Relaxed structures: Sr2MgBi2

In Sr2MgBi2, every Mg atom was replaced by Ca or Cd. Each began in the structure of Sr2MgBi2, and the atoms and the lattice relaxed within its symmetry.

Sr2MgBi2 (Cmc21), relaxed in PBEsol (GPAW):
{"group": "Cmc2_1", "cell": {"a": 4.863, "b": 18.056, "c": 7.904}, "sites": [["Bi", "4a", 0, 0.1731, 0.2462], ["Bi", "4a", 0, 0.4335, 0.2144], ["Mg", "4a", 0, 0.4046, 0.8389], ["Sr", "4a", 0, 0.0254, 0.9992], ["Sr", "4a", 0, 0.2021, 0.6738]]}

Sr2CaBi2 (Cmc21), relaxed in r2SCAN (VASP) (doubtful: it relaxed to a cell whose proportions differ from the given one's by over 8%):
{"group": "Cmc2_1", "cell": {"a": 5.044, "b": 18.92, "c": 8.283}, "sites": [["Bi", "4a", 0, 0.1814, 0.2405], ["Bi", "4a", 0, 0.4362, 0.2189], ["Ca", "4a", 0, 0.4005, 0.8424], ["Sr", "4a", 0, 0.0336, 0.0042], ["Sr", "4a", 0, 0.1996, 0.6664]]}

Sr2CdBi2 (Cmc21), held on the lattice of Sr2MgBi2, relaxed in PBEsol (GPAW):
{"group": "Cmc2_1", "cell": {"a": 4.863, "b": 18.056, "c": 7.903}, "sites": [["Bi", "4a", 0, 0.1731, 0.2418], ["Bi", "4a", 0, 0.4302, 0.2198], ["Cd", "4a", 0, 0.4078, 0.839], ["Sr", "4a", 0, 0.0231, 0.0019], ["Sr", "4a", 0, 0.2036, 0.67]]}
